Relaxed structures from a DFT study of W on Hf's site in HfO2 (P21/c)

They can include metastable forms and reference structures, such as a clean host or a free molecule. Learned potentials proposed many of the starting structures, and made any amorphous part.

A periodic cell (Hf47O96W, atomic moments summing to 1.9 μB), relaxed in r2SCAN:
144
Lattice="-4.249 10.3634 -5.2171 -4.249 -10.3634 -5.2171 -6.8419 0 10.4537" pbc="T T T"
W -7.635 0.219 -8.883
O -8.667 -1.322 -7.721
O -6.873 0.882 -7.078
O -6.859 -4.313 -7.017
Hf -10.257 -0.215 -6.737
Hf -8.03 -2.806 -6.299
Hf -8.042 2.384 -6.302
O -6.321 -1.707 -6.024
O -6.316 3.458 -6.025
O -4.482 -9.134 -5.282
O -4.493 -3.926 -5.335
O -9.606 1.26 -5.328
O -4.499 1.253 -5.341
O -4.49 6.441 -5.334
O -9.12 -1.256 -5.101
O -7.29 -3.457 -4.41
O -7.283 1.707 -4.43
O -7.287 6.906 -4.407
Hf -5.571 -7.558 -4.123
Hf -10.691 -2.375 -4.126
Hf -5.573 -2.37 -4.131
Hf -5.573 2.807 -4.132
Hf -5.564 8.007 -4.128
Hf -8.467 -4.962 -3.687
Hf -3.354 -4.963 -3.693
Hf -8.469 0.217 -3.689
Hf -3.352 0.215 -3.69
Hf -8.464 5.404 -3.688
Hf -3.356 5.4 -3.691
O -6.749 -6.047 -3.41
O -11.863 -0.868 -3.406
O -6.749 -0.869 -3.409
O -6.748 4.31 -3.411
O -4.944 -9.035 -2.711
O -10.038 -3.847 -2.715
O -4.923 -3.845 -2.721
O -10.035 1.337 -2.717
O -4.919 1.335 -2.723
O -4.92 6.528 -2.719
O -4.441 -6.517 -2.487
O -9.552 -1.334 -2.485
O -4.437 -1.334 -2.487
O -9.553 3.849 -2.482
O -4.439 3.849 -2.487
O -7.727 -4.31 -1.795
O -2.612 -4.311 -1.801
O -12.833 0.868 -1.794
O -7.723 0.874 -1.8
O -2.607 0.867 -1.795
O -7.725 6.05 -1.796
Hf -6.01 -5.394 -1.519
Hf -11.12 -0.217 -1.511
Hf -6.008 -0.216 -1.518
Hf -6.006 4.966 -1.517
Hf -8.904 -2.806 -1.073
Hf -3.783 -2.807 -1.077
Hf -8.9 2.378 -1.075
Hf -3.784 2.373 -1.079
Hf -8.901 7.555 -1.074
O -7.183 -6.901 -0.798
O -12.288 -1.732 -0.798
O -7.184 -1.719 -0.796
O -2.061 -1.72 -0.8
O -2.06 3.449 -0.803
O -7.181 3.463 -0.796
O -7.183 8.638 -0.798
O -10.473 -3.923 -0.101
O -5.353 -3.923 -0.11
O -10.463 1.257 -0.106
O -5.356 1.258 -0.111
O -10.471 6.438 -0.104
O -5.353 6.439 -0.112
O -9.988 -6.437 0.134
O -4.869 -6.437 0.121
O -9.985 -1.255 0.131
O -4.872 -1.255 0.124
O -9.988 3.925 0.13
O -4.869 3.927 0.124
O -8.16 -8.639 0.819
O -13.271 -3.467 0.821
O -8.159 -3.461 0.817
O -13.274 1.718 0.826
O -8.156 1.722 0.816
O -3.047 1.725 0.815
O -8.16 6.902 0.817
Hf -6.441 -7.553 1.094
Hf -11.569 -2.369 1.096
Hf -6.442 -2.373 1.095
Hf -11.569 2.798 1.104
Hf -6.439 2.81 1.095
Hf -9.336 -4.964 1.541
Hf -9.332 0.22 1.534
Hf -4.221 0.218 1.534
Hf -9.335 5.396 1.537
O -7.615 -6.049 1.817
O -12.77 -0.859 1.801
O -7.619 -0.869 1.816
O -2.508 -0.872 1.816
O -12.727 4.322 1.821
O -7.615 4.312 1.815
O -10.902 -3.845 2.508
O -5.787 -3.847 2.501
O -10.902 1.333 2.508
O -5.79 1.336 2.505
O -10.903 6.517 2.507
O -10.416 -6.52 2.747
O -10.448 -1.329 2.735
O -5.308 -1.334 2.736
O -10.419 3.845 2.744
O -5.304 3.849 2.737
O -10.417 9.028 2.739
O -8.594 -4.314 3.433
O -8.594 0.867 3.429
O -3.481 0.869 3.428
O -8.593 6.046 3.43
Hf -11.982 -5.404 3.713
Hf -6.873 -5.4 3.707
Hf -11.987 -0.211 3.699
Hf -6.875 -0.216 3.708
Hf -11.984 4.967 3.712
Hf -6.875 4.966 3.708
Hf -9.771 -2.807 4.148
Hf -4.654 2.376 4.146
Hf -9.765 7.559 4.149
Hf -9.757 -8.005 4.168
Hf -9.765 2.374 4.15
O -8.05 -6.909 4.429
O -8.053 -1.722 4.424
O -8.046 3.457 4.43
O -6.223 1.257 5.122
O -5.739 -1.256 5.347
O -10.828 9.108 5.35
O -10.85 -6.441 5.359
O -10.849 -1.254 5.35
O -10.85 3.926 5.355
O -9.027 -3.456 6.039
O -9.026 1.723 6.044
Hf -7.306 -2.374 6.316
Hf -7.305 2.807 6.325
Hf -5.084 0.217 6.758
O -8.478 -0.871 7.044
O -8.48 4.311 7.041
O -6.658 1.332 7.746
Hf -7.729 -0.221 8.937

A periodic cell (Hf47O96W, charge -2, atomic moments summing to 1.9 μB), relaxed in r2SCAN:
144
Lattice="-4.249 10.3634 -5.2171 -4.249 -10.3634 -5.2171 -6.8419 0 10.4537" pbc="T T T"
W -7.601 0.546 -8.596
O -8.687 -1.304 -7.701
O -6.872 -4.341 -7.013
Hf -10.256 -0.227 -6.721
O -6.917 0.672 -6.669
Hf -8.032 2.35 -6.372
Hf -8.028 -2.795 -6.319
O -6.249 -1.83 -6.057
O -6.294 3.428 -6.053
O -4.487 -9.102 -5.339
O -4.478 -3.943 -5.327
O -9.616 1.248 -5.284
O -4.469 1.251 -5.316
O -4.493 6.399 -5.332
O -9.11 -1.267 -5.089
O -7.3 -3.451 -4.401
O -7.284 6.908 -4.419
O -7.316 1.778 -4.341
Hf -5.504 -7.593 -4.116
Hf -10.68 -2.379 -4.125
Hf -5.572 -2.383 -4.133
Hf -5.586 2.797 -4.135
Hf -5.539 8.045 -4.148
Hf -8.449 -4.972 -3.69
Hf -3.349 -4.971 -3.694
Hf -8.461 0.24 -3.699
Hf -3.342 0.217 -3.679
Hf -8.454 5.409 -3.71
Hf -3.359 5.4 -3.694
O -6.745 -6.055 -3.417
O -11.849 -0.867 -3.411
O -6.739 -0.859 -3.433
O -6.728 4.341 -3.43
O -10.037 -3.85 -2.718
O -4.921 -3.834 -2.725
O -10.035 1.342 -2.702
O -4.918 1.336 -2.718
O -4.915 6.539 -2.728
O -5.194 -9.021 -2.623
O -4.443 -6.459 -2.506
O -9.551 -1.335 -2.479
O -4.44 -1.329 -2.491
O -9.541 3.849 -2.496
O -4.436 3.846 -2.489
O -7.732 -4.314 -1.794
O -2.606 -4.312 -1.802
O -12.82 0.868 -1.813
O -7.727 0.858 -1.785
O -2.598 0.873 -1.801
O -7.726 6.045 -1.8
Hf -6.005 -5.408 -1.528
Hf -11.117 -0.214 -1.508
Hf -6.003 -0.214 -1.524
Hf -5.995 4.972 -1.529
Hf -8.909 -2.809 -1.075
Hf -3.786 -2.808 -1.08
Hf -8.893 2.377 -1.08
Hf -3.765 2.37 -1.072
Hf -8.898 7.551 -1.079
O -7.185 -6.914 -0.808
O -12.29 -1.725 -0.795
O -7.186 -1.722 -0.808
O -2.131 -1.679 -0.803
O -7.171 3.462 -0.811
O -2.051 3.454 -0.8
O -7.191 8.617 -0.784
O -10.472 -3.92 -0.101
O -5.364 -3.915 -0.117
O -10.445 1.259 -0.103
O -5.358 1.259 -0.116
O -10.466 6.439 -0.11
O -5.351 6.436 -0.119
O -9.983 -6.432 0.129
O -4.884 -6.418 0.104
O -9.985 -1.249 0.132
O -4.885 -1.248 0.121
O -9.961 3.936 0.118
O -4.867 3.927 0.12
O -8.159 -8.627 0.819
O -8.16 -3.454 0.816
O -13.285 -3.437 0.843
O -13.196 1.748 0.778
O -8.153 1.73 0.819
O -3.046 1.718 0.811
O -8.157 6.899 0.821
Hf -6.424 -7.554 1.082
Hf -6.439 -2.371 1.085
Hf -11.597 -2.312 1.123
Hf -11.542 2.815 1.093
Hf -6.432 2.811 1.088
Hf -9.341 -4.956 1.537
Hf -9.338 0.224 1.541
Hf -4.208 0.219 1.535
Hf -9.329 5.402 1.545
O -7.608 -6.036 1.798
O -7.613 -0.859 1.803
O -2.531 -0.896 1.828
O -12.68 -0.754 1.825
O -12.7 4.34 1.803
O -7.609 4.314 1.81
O -10.906 -3.837 2.51
O -5.781 -3.849 2.49
O -10.898 1.349 2.532
O -5.801 1.338 2.493
O -10.899 6.527 2.507
O -10.41 -6.517 2.737
O -10.374 -1.343 2.744
O -5.317 -1.347 2.727
O -5.304 3.845 2.733
O -10.4 3.855 2.746
O -10.388 9.033 2.698
O -8.584 -4.31 3.422
O -8.583 0.871 3.43
O -8.591 6.04 3.436
O -3.542 0.816 3.458
Hf -11.982 -5.408 3.716
Hf -6.862 -5.4 3.69
Hf -11.972 -0.243 3.726
Hf -6.866 -0.217 3.697
Hf -11.982 4.956 3.713
Hf -6.874 4.972 3.707
Hf -9.762 -2.814 4.149
Hf -4.649 2.37 4.139
Hf -9.748 -8.012 4.164
Hf -9.764 2.374 4.159
Hf -9.786 7.58 4.159
O -8.019 -6.903 4.401
O -8.038 -1.722 4.418
O -8.037 3.455 4.426
O -6.22 1.257 5.111
O -10.91 9.01 5.226
O -10.811 -6.441 5.341
O -5.728 -1.253 5.328
O -10.832 -1.262 5.358
O -10.835 3.912 5.355
O -9.014 -3.452 6.038
O -9.003 1.718 6.045
Hf -7.298 -2.368 6.311
Hf -7.292 2.809 6.323
Hf -5.072 0.218 6.745
O -8.469 -0.873 7.041
O -8.473 4.315 7.031
O -6.637 1.33 7.722
Hf -7.7 -0.231 8.951

A periodic cell (Hf47O96W, charge -1, atomic moments summing to 1 μB), relaxed in r2SCAN:
144
Lattice="-4.249 10.3634 -5.2171 -4.249 -10.3634 -5.2171 -6.8419 0 10.4537" pbc="T T T"
W -7.681 0.271 -8.855
O -8.673 -1.354 -7.712
O -6.862 -4.318 -7.016
O -6.91 0.858 -7.047
Hf -10.243 -0.219 -6.741
Hf -8.037 -2.808 -6.303
Hf -8.059 2.376 -6.317
O -6.325 -1.713 -6.021
O -6.317 3.454 -6.032
O -4.5 -9.112 -5.317
O -4.493 -3.925 -5.335
O -9.611 1.254 -5.296
O -4.499 1.255 -5.343
O -4.492 6.436 -5.334
O -9.117 -1.26 -5.089
O -7.289 -3.458 -4.406
O -7.289 1.713 -4.423
O -7.287 6.906 -4.408
Hf -5.53 -7.586 -4.114
Hf -10.691 -2.376 -4.124
Hf -5.575 -2.369 -4.132
Hf -5.579 2.802 -4.137
Hf -5.552 8.024 -4.127
Hf -8.455 -4.968 -3.685
Hf -3.352 -4.962 -3.694
Hf -8.472 0.221 -3.685
Hf -3.353 0.216 -3.692
Hf -8.461 5.406 -3.693
Hf -3.356 5.398 -3.693
O -6.739 -6.053 -3.41
O -11.859 -0.866 -3.406
O -6.749 -0.866 -3.408
O -6.749 4.311 -3.414
O -10.035 -3.849 -2.714
O -4.923 -3.84 -2.722
O -10.036 1.341 -2.707
O -4.921 1.333 -2.725
O -4.922 6.512 -2.724
O -5.083 -9.016 -2.633
O -4.427 -6.493 -2.488
O -9.552 -1.334 -2.48
O -4.438 -1.331 -2.488
O -9.549 3.85 -2.487
O -4.438 3.845 -2.487
O -7.726 -4.312 -1.793
O -2.61 -4.307 -1.8
O -12.827 0.865 -1.804
O -7.722 0.875 -1.796
O -2.61 0.867 -1.799
O -7.726 6.045 -1.796
Hf -6.009 -5.398 -1.523
Hf -11.119 -0.217 -1.506
Hf -6.007 -0.214 -1.518
Hf -6.002 4.964 -1.521
Hf -8.907 -2.807 -1.072
Hf -3.782 -2.805 -1.075
Hf -8.899 2.381 -1.074
Hf -3.773 2.372 -1.073
Hf -8.898 7.555 -1.072
O -7.183 -6.905 -0.798
O -12.286 -1.732 -0.801
O -7.185 -1.72 -0.799
O -2.077 -1.708 -0.798
O -7.177 3.463 -0.798
O -2.058 3.453 -0.802
O -7.191 8.629 -0.786
O -10.47 -3.927 -0.104
O -5.354 -3.922 -0.111
O -10.448 1.256 -0.109
O -5.356 1.259 -0.112
O -10.473 6.441 -0.105
O -5.354 6.434 -0.111
O -9.987 -6.436 0.133
O -4.872 -6.435 0.118
O -9.98 -1.253 0.131
O -4.876 -1.253 0.124
O -9.975 3.935 0.122
O -4.867 3.927 0.125
O -8.163 -8.631 0.822
O -13.28 -3.461 0.827
O -8.159 -3.458 0.817
O -13.237 1.735 0.795
O -8.155 1.726 0.818
O -3.043 1.716 0.814
O -8.162 6.9 0.822
Hf -6.438 -7.552 1.095
Hf -6.442 -2.371 1.091
Hf -11.581 -2.346 1.105
Hf -11.573 2.798 1.09
Hf -6.437 2.811 1.093
Hf -9.341 -4.959 1.54
Hf -9.337 0.222 1.535
Hf -4.216 0.22 1.54
Hf -9.339 5.397 1.542
O -7.613 -6.04 1.808
O -7.618 -0.866 1.812
O -2.523 -0.883 1.822
O -12.742 -0.832 1.798
O -12.718 4.337 1.817
O -7.614 4.314 1.814
O -10.904 -3.838 2.51
O -5.784 -3.844 2.496
O -10.899 1.341 2.514
O -5.798 1.339 2.501
O -10.904 6.524 2.507
O -10.415 -6.516 2.742
O -10.427 -1.326 2.741
O -5.315 -1.339 2.735
O -5.302 3.847 2.735
O -10.414 3.851 2.749
O -10.412 9.031 2.729
O -8.591 -4.307 3.43
O -3.513 0.842 3.447
O -8.592 0.87 3.429
O -8.594 6.047 3.435
Hf -11.982 -5.408 3.717
Hf -6.866 -5.393 3.699
Hf -12.001 -0.213 3.681
Hf -6.874 -0.215 3.703
Hf -11.985 4.966 3.712
Hf -6.874 4.967 3.708
Hf -9.772 -2.804 4.147
Hf -9.768 2.376 4.149
Hf -4.652 2.37 4.144
Hf -9.742 -8.006 4.169
Hf -9.773 7.569 4.155
O -8.034 -6.899 4.408
O -8.051 -1.718 4.421
O -8.045 3.457 4.427
O -6.224 1.256 5.116
O -10.851 -1.255 5.349
O -5.738 -1.254 5.342
O -10.838 9.107 5.331
O -10.833 -6.435 5.355
O -10.852 3.922 5.355
O -9.026 -3.449 6.039
O -9.026 1.723 6.043
Hf -7.305 -2.369 6.315
Hf -7.301 2.807 6.323
Hf -5.081 0.218 6.753
O -8.477 -0.869 7.039
O -8.477 4.31 7.039
O -6.65 1.332 7.733
Hf -7.722 -0.219 8.943

A periodic cell (Hf47O96W, charge +1, atomic moments summing to 1 μB), relaxed in r2SCAN:
144
Lattice="-4.249 10.3634 -5.2171 -4.249 -10.3634 -5.2171 -6.8419 0 10.4537" pbc="T T T"
W -7.593 0.252 -8.894
O -9.108 1.302 -7.979
O -8.654 -1.294 -7.714
O -6.893 0.85 -7.081
O -6.86 -4.31 -7.014
Hf -10.264 -0.227 -6.73
Hf -8.031 -2.802 -6.292
Hf -8.041 2.398 -6.284
O -6.316 -1.709 -6.021
O -6.315 3.446 -6.026
O -4.458 -9.137 -5.286
O -4.495 -3.929 -5.331
O -4.507 1.246 -5.339
O -9.603 1.264 -5.346
O -4.488 6.454 -5.331
O -9.125 -1.257 -5.097
O -7.293 -3.456 -4.407
O -7.282 1.706 -4.429
O -7.28 6.912 -4.397
Hf -5.589 -7.542 -4.134
Hf -10.693 -2.376 -4.118
Hf -5.574 -2.376 -4.122
Hf -5.575 2.808 -4.124
Hf -5.561 8.009 -4.115
Hf -8.475 -4.963 -3.686
Hf -3.358 -4.967 -3.69
Hf -8.466 0.211 -3.689
Hf -3.356 0.213 -3.686
Hf -8.465 5.405 -3.68
Hf -3.36 5.401 -3.685
O -6.751 -6.044 -3.41
O -11.869 -0.868 -3.399
O -6.746 -0.87 -3.407
O -6.749 4.312 -3.409
O -10.04 -3.846 -2.711
O -4.919 -3.85 -2.717
O -10.035 1.331 -2.72
O -4.918 1.337 -2.718
O -4.921 6.54 -2.71
O -4.456 -6.534 -2.484
O -9.554 -1.332 -2.482
O -4.432 -1.337 -2.48
O -9.559 3.848 -2.477
O -4.441 3.852 -2.484
O -7.729 -4.31 -1.793
O -2.612 -4.318 -1.798
O -12.845 0.875 -1.778
O -7.725 0.871 -1.8
O -2.603 0.869 -1.795
O -7.729 6.053 -1.79
Hf -6.015 -5.391 -1.512
Hf -11.124 -0.214 -1.513
Hf -6.007 -0.218 -1.514
Hf -6.012 4.968 -1.511
Hf -8.901 -2.803 -1.072
Hf -3.776 -2.806 -1.068
Hf -8.899 2.373 -1.077
Hf -3.792 2.373 -1.078
Hf -8.907 7.556 -1.072
O -7.185 -6.898 -0.791
O -12.292 -1.726 -0.791
O -7.182 -1.719 -0.791
O -2.03 -1.724 -0.789
O -2.059 3.449 -0.8
O -7.185 3.46 -0.795
O -7.184 8.644 -0.794
O -10.479 -3.916 -0.096
O -5.347 -3.922 -0.105
O -10.485 1.261 -0.099
O -5.355 1.257 -0.106
O -10.474 6.433 -0.102
O -5.355 6.441 -0.106
O -9.992 -6.435 0.132
O -4.868 -6.44 0.126
O -9.993 -1.254 0.134
O -4.866 -1.257 0.129
O -9.998 3.917 0.141
O -4.872 3.924 0.125
O -8.164 -8.644 0.822
O -13.263 -3.476 0.817
O -8.16 -3.462 0.819
O -8.166 1.722 0.817
O -3.038 1.719 0.813
O -8.163 6.907 0.819
O -13.332 1.67 0.86
Hf -6.446 -7.557 1.097
Hf -11.566 -2.387 1.085
Hf -6.441 -2.374 1.099
Hf -11.534 2.814 1.118
Hf -6.443 2.806 1.097
Hf -9.334 -4.965 1.538
Hf -9.336 0.217 1.535
Hf -4.223 0.218 1.538
Hf -9.329 5.401 1.536
O -7.624 -6.06 1.828
O -12.848 -0.878 1.805
O -7.627 -0.873 1.821
O -2.503 -0.872 1.824
O -12.742 4.283 1.829
O -7.616 4.312 1.817
O -5.794 -3.851 2.508
O -10.905 -3.847 2.505
O -10.93 1.327 2.505
O -5.79 1.332 2.509
O -10.904 6.508 2.51
O -10.419 -6.521 2.742
O -10.484 -1.329 2.729
O -5.311 -1.331 2.741
O -10.421 3.838 2.736
O -5.306 3.847 2.737
O -10.425 9.026 2.759
O -8.601 -4.322 3.437
O -8.61 0.86 3.431
O -3.465 0.882 3.421
O -8.592 6.051 3.426
Hf -11.988 -5.395 3.711
Hf -6.883 -5.405 3.713
Hf -11.982 -0.218 3.724
Hf -6.881 -0.217 3.713
Hf -11.985 4.968 3.716
Hf -6.873 4.964 3.707
Hf -9.78 -7.985 4.129
Hf -4.655 2.376 4.148
Hf -9.757 7.55 4.15
Hf -9.773 -2.812 4.15
Hf -9.77 2.372 4.153
O -8.06 -1.725 4.428
O -8.054 3.457 4.427
O -8.064 -6.927 4.457
O -6.227 1.256 5.122
O -10.848 -6.448 5.355
O -10.851 -1.254 5.352
O -5.746 -1.258 5.356
O -10.856 3.931 5.355
O -10.773 9.147 5.41
O -9.029 -3.468 6.041
O -9.034 1.722 6.041
Hf -7.311 -2.38 6.321
Hf -7.314 2.81 6.316
Hf -5.088 0.215 6.761
O -8.48 -0.871 7.049
O -8.486 4.312 7.043
O -6.664 1.339 7.742
Hf -7.735 -0.217 8.932

A periodic cell (Hf23O48W, charge +2), relaxed in HSE06:
72
Lattice="5.9776 -5.1817 -5.2301 5.9776 5.1817 -5.2301 3.3847 0 10.4407" pbc="T T T"
O 8.507 0.89 -7.05
Hf 10.176 -0.25 -6.744
Hf 7.28 -2.782 -6.351
Hf 7.332 2.358 -6.327
O 9.005 -1.75 -5.991
O 10.833 1.278 -5.384
O 6.217 -1.261 -5.12
O 11.322 -1.258 -5.122
O 6.294 4.058 -4.976
O 7.977 -3.586 -4.35
O 8.048 1.727 -4.421
Hf 9.764 2.783 -4.173
Hf 9.81 -2.369 -4.119
Hf 6.874 0.211 -3.699
Hf 11.998 0.219 -3.722
O 8.574 -0.914 -3.422
O 5.405 -3.922 -2.833
O 10.423 1.324 -2.762
O 5.31 1.355 -2.716
O 5.759 -1.355 -2.509
O 10.918 -1.345 -2.521
O 5.849 3.915 -2.516
O 7.55 -4.367 -1.908
O 2.49 0.885 -1.787
O 7.617 0.857 -1.818
O 12.735 0.886 -1.838
Hf 14.429 -0.201 -1.558
Hf 4.212 -0.198 -1.525
Hf 9.341 -0.217 -1.543
Hf 6.439 -2.773 -1.092
Hf 6.462 2.371 -1.09
O 3.044 -1.708 -0.793
O 8.167 -1.745 -0.832
O 8.166 3.466 -0.826
O 4.858 1.26 -0.102
O 9.989 1.26 -0.137
O 5.363 -1.262 0.107
O 10.471 -1.257 0.095
O 7.196 -3.483 0.749
O 7.18 1.726 0.791
O 12.308 1.708 0.771
Hf 8.897 -2.368 1.071
Hf 8.905 2.8 1.082
W 0.903 0.247 1.521
Hf 6.006 0.22 1.516
Hf 11.125 0.212 1.499
O 7.712 -0.879 1.802
O 12.836 -0.894 1.832
O 2.443 -0.806 1.757
O 7.732 4.313 1.801
O 9.539 -3.833 2.501
O 4.409 1.327 2.502
O 9.569 1.326 2.479
O 4.819 -1.327 2.699
O 10.04 -1.33 2.712
O 10.027 3.85 2.759
O 6.739 0.871 3.406
Hf 3.362 -0.202 3.727
Hf 8.465 -0.196 3.681
Hf 5.561 -2.804 4.122
Hf 5.593 2.382 4.145
O 7.294 -1.722 4.407
O 7.354 3.456 4.436
O 4.006 1.253 5.105
O 9.135 1.29 5.1
O 9.181 -3.961 5.157
O 4.491 -1.252 5.341
O 6.316 1.733 6.036
Hf 8.008 -2.347 6.281
Hf 8.03 2.801 6.323
Hf 5.138 0.219 6.758
O 6.85 -0.859 7.029

A periodic cell (Hf23O48W, charge +1, net moment 1 μB), relaxed in HSE06:
72
Lattice="5.9776 -5.1817 -5.2301 5.9776 5.1817 -5.2301 3.3847 0 10.4407" pbc="T T T"
O 8.495 0.887 -7.05
Hf 10.185 -0.23 -6.753
Hf 7.289 -2.796 -6.334
Hf 7.316 2.376 -6.317
O 9.01 -1.739 -6.007
O 10.841 1.27 -5.368
O 6.215 -1.259 -5.116
O 11.321 -1.258 -5.118
O 6.299 3.981 -5.042
O 7.981 -3.526 -4.39
O 8.057 1.698 -4.436
Hf 9.749 2.797 -4.162
Hf 9.783 -2.374 -4.129
Hf 6.87 0.214 -3.703
Hf 11.995 0.217 -3.714
O 8.574 -0.904 -3.416
O 5.367 -3.892 -2.778
O 10.422 1.328 -2.751
O 5.312 1.354 -2.724
O 5.767 -1.345 -2.504
O 10.907 -1.343 -2.515
O 5.822 3.895 -2.511
O 7.573 -4.337 -1.893
O 2.497 0.882 -1.801
O 7.617 0.867 -1.818
O 12.739 0.881 -1.83
Hf 4.212 -0.203 -1.528
Hf 9.336 -0.217 -1.539
Hf 14.451 -0.21 -1.541
Hf 6.432 -2.784 -1.089
Hf 6.451 2.379 -1.094
O 3.053 -1.718 -0.803
O 8.161 -1.735 -0.822
O 8.159 3.473 -0.815
O 4.862 1.261 -0.112
O 9.986 1.26 -0.133
O 5.358 -1.258 0.11
O 10.468 -1.256 0.1
O 7.196 -3.482 0.762
O 7.18 1.725 0.791
O 12.301 1.715 0.778
Hf 8.898 -2.37 1.073
Hf 8.904 2.808 1.08
Hf 6.006 0.221 1.514
Hf 11.121 0.216 1.509
W 0.908 0.257 1.543
O 2.482 -0.87 1.781
O 7.713 -0.879 1.803
O 12.83 -0.886 1.819
O 7.728 4.309 1.808
O 9.547 -3.837 2.497
O 4.42 1.326 2.493
O 9.557 1.332 2.483
O 4.853 -1.33 2.706
O 10.034 -1.329 2.716
O 10.034 3.851 2.733
O 6.742 0.87 3.405
Hf 3.357 -0.21 3.701
Hf 8.466 -0.204 3.688
Hf 5.568 -2.808 4.126
Hf 5.589 2.38 4.143
O 7.296 -1.726 4.408
O 7.332 3.464 4.428
O 4.005 1.254 5.1
O 9.127 1.276 5.098
O 9.16 -3.957 5.152
O 4.492 -1.251 5.333
O 6.323 1.733 6.026
Hf 8.022 -2.365 6.29
Hf 8.053 2.827 6.313
Hf 5.147 0.222 6.746
O 6.857 -0.864 7.023

A periodic cell (Hf23O48W, net moment 2 μB), relaxed in HSE06:
72
Lattice="5.9776 -5.1817 -5.2301 5.9776 5.1817 -5.2301 3.3847 0 10.4407" pbc="T T T"
O 8.473 0.866 -7.031
Hf 10.197 -0.209 -6.757
Hf 7.31 -2.824 -6.295
Hf 7.303 2.385 -6.313
O 9.021 -1.732 -6.034
O 10.842 1.264 -5.344
O 6.217 -1.26 -5.108
O 11.327 -1.256 -5.125
O 6.248 3.936 -5.111
O 8.037 -3.471 -4.419
O 8.042 1.722 -4.426
Hf 9.743 -2.388 -4.144
Hf 9.745 2.815 -4.15
Hf 6.87 0.22 -3.705
Hf 11.982 0.212 -3.71
O 8.591 -0.862 -3.425
O 5.287 -3.858 -2.724
O 5.306 1.349 -2.729
O 10.421 1.339 -2.739
O 5.784 -1.334 -2.501
O 10.9 -1.336 -2.506
O 5.811 3.87 -2.518
O 7.598 -4.299 -1.885
O 2.506 0.871 -1.817
O 7.613 0.872 -1.814
O 12.737 0.877 -1.824
Hf 4.216 -0.21 -1.53
Hf 9.332 -0.214 -1.536
Hf 14.457 -0.215 -1.537
Hf 6.432 -2.802 -1.094
Hf 6.443 2.383 -1.096
O 3.06 -1.731 -0.817
O 8.158 -1.725 -0.814
O 8.156 3.477 -0.815
O 4.878 1.257 -0.121
O 9.984 1.258 -0.128
O 5.359 -1.257 0.111
O 10.466 -1.257 0.108
O 7.194 -3.483 0.772
O 7.186 1.723 0.79
O 12.289 1.721 0.792
Hf 8.901 -2.378 1.079
Hf 8.905 2.813 1.073
Hf 6.012 0.22 1.515
Hf 11.12 0.213 1.52
W 0.868 0.217 1.562
O 2.56 -0.853 1.78
O 7.718 -0.881 1.801
O 12.833 -0.878 1.807
O 7.723 4.304 1.809
O 9.552 -3.849 2.499
O 4.441 1.333 2.491
O 9.551 1.335 2.484
O 4.889 -1.328 2.715
O 10.034 -1.339 2.723
O 10.039 3.848 2.71
O 6.75 0.87 3.405
Hf 3.349 -0.206 3.679
Hf 8.471 -0.219 3.691
Hf 5.574 -2.807 4.132
Hf 5.582 2.377 4.135
O 7.299 -1.731 4.409
O 7.302 3.468 4.417
O 4.003 1.255 5.098
O 9.121 1.258 5.095
O 9.134 -3.959 5.158
O 4.493 -1.251 5.325
O 6.322 1.728 6.018
Hf 8.04 -2.383 6.304
Hf 8.053 2.829 6.299
Hf 5.152 0.219 6.739
O 6.866 -0.868 7.017

A periodic cell (Hf23O48W, charge -1, net moment 1 μB), relaxed in HSE06:
72
Lattice="5.9776 -5.1817 -5.2301 5.9776 5.1817 -5.2301 3.3847 0 10.4407" pbc="T T T"
O 8.444 0.836 -7.005
Hf 10.218 -0.214 -6.761
Hf 7.332 -2.834 -6.293
Hf 7.301 2.385 -6.308
O 9.031 -1.738 -6.044
O 10.845 1.254 -5.31
O 6.238 -1.263 -5.108
O 11.345 -1.256 -5.12
O 6.24 3.924 -5.139
O 8.076 -3.458 -4.445
O 8.033 1.739 -4.41
Hf 9.736 -2.391 -4.161
Hf 9.742 2.835 -4.136
Hf 6.877 0.216 -3.707
Hf 11.977 0.216 -3.702
W 6.803 -4.921 -3.641
O 8.608 -0.846 -3.427
O 5.311 1.34 -2.738
O 10.421 1.348 -2.72
O 5.151 -3.834 -2.64
O 5.807 -1.321 -2.499
O 10.906 -1.329 -2.494
O 5.806 3.834 -2.506
O 7.567 -4.324 -1.845
O 2.518 0.856 -1.829
O 7.618 0.869 -1.81
O 12.745 0.88 -1.824
Hf 4.228 -0.223 -1.536
Hf 9.334 -0.217 -1.531
Hf 14.468 -0.22 -1.534
Hf 6.419 -2.811 -1.102
Hf 6.439 2.38 -1.098
O 3.067 -1.742 -0.819
O 8.163 -1.734 -0.82
O 8.161 3.469 -0.814
O 4.893 1.249 -0.128
O 9.988 1.255 -0.121
O 5.365 -1.258 0.111
O 10.466 -1.259 0.114
O 7.196 -3.482 0.78
O 7.193 1.718 0.795
O 12.3 1.712 0.797
Hf 8.903 -2.386 1.077
Hf 8.906 2.813 1.073
Hf 6.013 0.219 1.516
Hf 11.123 0.214 1.535
O 7.722 -0.884 1.801
O 12.822 -0.883 1.811
O 2.601 -0.831 1.779
O 7.725 4.301 1.809
O 9.567 -3.862 2.483
O 4.449 1.34 2.492
O 9.544 1.339 2.486
O 4.918 -1.326 2.725
O 10.028 -1.349 2.724
O 10.051 3.845 2.7
O 6.759 0.872 3.405
Hf 3.344 -0.21 3.658
Hf 8.478 -0.227 3.697
Hf 5.587 -2.809 4.145
Hf 5.584 2.375 4.136
O 7.306 -1.727 4.418
O 7.289 3.478 4.42
O 9.116 -3.941 5.115
O 4.008 1.253 5.091
O 9.12 1.253 5.098
O 4.497 -1.256 5.324
O 6.333 1.726 6.014
Hf 8.092 -2.415 6.316
Hf 8.069 2.851 6.301
Hf 5.173 0.211 6.728
O 6.885 -0.882 7.012
